Crystal record: MnZnHf2O6 (R3)

MnZnHf2O6 was modelled from MnZnTi2O6 (R3; itself made from MnTiO3 by substitution) by replacing Ti by Hf.

Structure relaxed by PBE in the program VASP. Also run on that structure: PBEsol (GPAW). Relaxed separately: the machine-learned potential PET-OMat-S.

Computing times, on virtual CPUs of a shared server
Method | k-points | One run
PBE (VASP) | 7×7×7 | not given
PBEsol (GPAW) | 7×7×7 | 2.8 min on 8 CPUs
PET-OMat-S | n/a | under 1 s on 1 CPU
One run is the wall time to compute the 10-atom cell from scratch, at fixed geometry with those k-points, plus any analysis of its bands, orbitals and charges, which differs between methods.

The formation energy's elemental references include antiferromagnetic fcc Mn. Bulk MnZnHf2O6 was computed with parallel spins. At its relaxed geometry under PBE, one antiparallel start ends within 15 meV per magnetic atom, so the true order is left open.

The crystal is trigonal (R3). Its primitive cell in extended XYZ format, in Å:
10
Lattice="-1.5602 2.7023 -4.7835 3.1204 0 -4.7835 -1.5602 -2.7023 -4.7835" pbc="T T T"
O -1.636 -1.081 -8.317
O -0.118 1.957 -8.317
O 1.754 -0.876 -8.317
O 1.598 1.057 -6.028
O -1.715 0.855 -6.028
O 0.117 -1.913 -6.028
Hf 0 0 -2.125
Hf 0 0 -12.226
Mn 0 0 -9.145
Zn 0 0 -5.223

Hf has 6 O at 2.03 to 2.17 Å; Mn has 6 O at 2.13 to 2.34 Å; Zn has 6 O at 2.08 to 2.34 Å.

Property | Method and value
Band gap (eV) | PBE gives 2.11, PBEsol gives 1.90
Formation energy (eV/atom) | PBE gives −2.619
Spin moment per atom (μB) | PBE gives 0.50, PBEsol gives 0.50
Volume per atom (Å³) | PBE gives 12.10, PET-OMat-S gives 12.19
Bulk modulus (GPa) | PET-OMat-S gives 145
Harmonic-mean electron mass (m_e) | PBE gives 0.500

In PBE the valence edge is mainly Mn d and O p.

At 0 K, PET-OMat-S finds no imaginary vibration in a supercell of 80 atoms.